Crystal record: YZrIr2Al (I-4m2)

This crystal was built from YTiIr2Al (I-4m2) by replacing Ti by Zr.

How was it computed?
The geometry is from r2SCAN (500 eV cutoff) under symmetry constraints. Values from the hybrid HSE06, PBEsol and the machine-learned potential MACE-MPA-0 follow a separate relaxation.

Computing times, on virtual CPUs of a shared AMD EPYC server
Method | k-points | One run
r2SCAN | 10×10×10 | 59 s on 1 CPU
PBEsol | 10×10×10 | 43 s on 1 CPU
r2SCAN+rVV10 | 10×10×10 | 46 s on 1 CPU
HSEsol | 8×8×8 | 1.8 min on 6 CPUs
HSE06 | 8×8×8 | 82 s on 6 CPUs
MACE-MPA-0 | n/a | under 1 s on 1 CPU
One run is the wall time to compute the 5-atom cell from scratch, at fixed geometry with those k-points, plus any analysis of its bands, orbitals and charges, which differs between methods.

HSE06 tends to make a metal's bands too wide and its moments too large, so a GGA is often nearer to measurement. The density of states is a broadened average over interpolated bands, and can be 20% or more from the value at the Fermi level itself.

What does the calculation predict?
Formation energy (eV/atom): r2SCAN gives −0.925, HSE06 gives −0.962, PBEsol gives −0.797, MACE-MPA-0 gives −0.838
Volume per atom (Å³): r2SCAN gives 19.88, HSE06 gives 19.76, PBEsol gives 19.48, MACE-MPA-0 gives 19.89
Bulk modulus (GPa): PBEsol gives 146, MACE-MPA-0 gives 131
Density of states at E_F (states/eV per atom): r2SCAN gives 0.71, HSE06 gives 0.59, PBEsol gives 0.74
Highest phonon at Γ (cm⁻¹): r2SCAN gives 335, HSE06 gives 342, PBEsol gives 340, MACE-MPA-0 gives 311

It has no band gap in r2SCAN, and the states at the Fermi level are mainly Zr d, Ir d and Y d. It has none in HSEsol or HSE06 either.

What is known of its stability?
At 0 K, r2SCAN finds no imaginary vibration at the zone centre.

Where are the atoms?
The crystal is tetragonal (I-4m2). Its primitive cell in JSON:
{"lattice_angstrom": [[0.0, -4.1303, 0.0], [-4.1303, 0.0, 0.0], [2.0651, -2.0651, -5.8276]], "species": ["Al", "Zr", "Y", "Ir", "Ir"], "fractional": [[0.75, 0.75, 0.5], [0.25, 0.25, 0.5], [0.0, 0.0, 0.0], [0.3893, 0.6107, 0.2214], [0.6107, 0.3893, 0.7786]]}